Monoclinic NaFeHf2F11 from first principles

The starting structure is that of NaZr2VF11 (C2/m), with V replaced by Fe, and Zr replaced by Hf.

Method
VASP relaxed the atoms and the lattice in PBE+U, with PBE PAW potentials (F, Na_pv, Fe_pv, Hf_pv), a 520 eV cutoff, Gaussian smearing of 0.05 eV, U = 5.3 eV on Fe d and 4×4×3 k-points along the computed cell's own vectors. r2SCAN was run once at that geometry, with no U, from the same starting spins. The spins are collinear and spin–orbit coupling is left out, so no moment has an orbital part. An atom's moment is the part within a sphere round it, so the atoms' moments needn't add up to the cell's. In a test, such moments on V to Ni lay typically 0.2 to 0.4 μB from measured ordered moments.

Computing times, on virtual CPUs of a shared Intel Xeon server
Method | k-points | Work | Runs | Total CPU time
PBE+U (VASP) | 4×4×3 | 1 cell of 15 atoms, relaxed | 3 | 34 min
r2SCAN (VASP) | 4×4×3 | 1 cell of 15 atoms, fixed geometry | 1 | 52 min
A total includes any relaxation, mostly from another method's geometry, and further runs for band edges, spin states, other properties or references, whose cells and meshes can differ.

The PBE+U formation energy is against the pure elements, each relaxed by the same method but with no U on Fe. It includes the fitted corrections of Wang et al. (2021) that the Materials Project uses: −0.462 eV for each F and −2.256 eV for each Fe. In a test on known compounds, such values lay typically 0.05 eV per atom from measured enthalpies, and over 0.18 in one case of ten. It doesn't show whether the crystal is stable against other compounds.

Structure
The crystal is monoclinic (C2/m). Its 15-atom cell in extended XYZ format, in Å:
15
Lattice="4.594 -3.4237 0.0043 4.594 3.4237 0.0043 -3.4235 0 7.0248" pbc="T T T"
F 2.073 -1.977 4.862
F 3.691 -1.977 2.172
F 3.691 1.977 2.172
F 2.073 1.977 4.862
F 2.882 0 3.517
F 4.594 1.147 0.004
F 4.594 -1.147 0.004
F 5.702 0 2.469
F 0.062 0 4.564
F 3.673 0 6.243
F 2.091 0 0.791
Na 0 0 0
Fe -1.712 0 3.512
Hf 1.926 0 5.377
Hf 3.838 0 1.657

Spin moments in μB, in the same order of atoms:
PBE+U: 0.01 0.01 0.01 0.01 0.00 0.00 0.00 0.02 0.02 0.00 0.00 0.00 3.80 0.01 0.01
r2SCAN: 0.02 0.02 0.02 0.02 0.00 0.00 0.00 0.03 0.03 0.00 0.00 0.00 3.73 0.01 0.01

Results
Property | Method and value
Net spin moment of the 15-atom cell | PBE+U gives 4.00 μB, r2SCAN gives 4.00 μB
Formation energy | PBE+U gives −3.756 eV/atom
Volume | PBE+U gives 14.74 Å³ per atom

In PBE+U the state given has parallel spins, and a gap at the computed k-points. Its spins started with sizes of 5 μB on Fe. The crystal was relaxed from a start with parallel spins. No other order was tried, so the true one is left open. The relaxation kept the symmetry of the atoms and their starting spins. Any distortions of under 0.02 Å were then averaged out.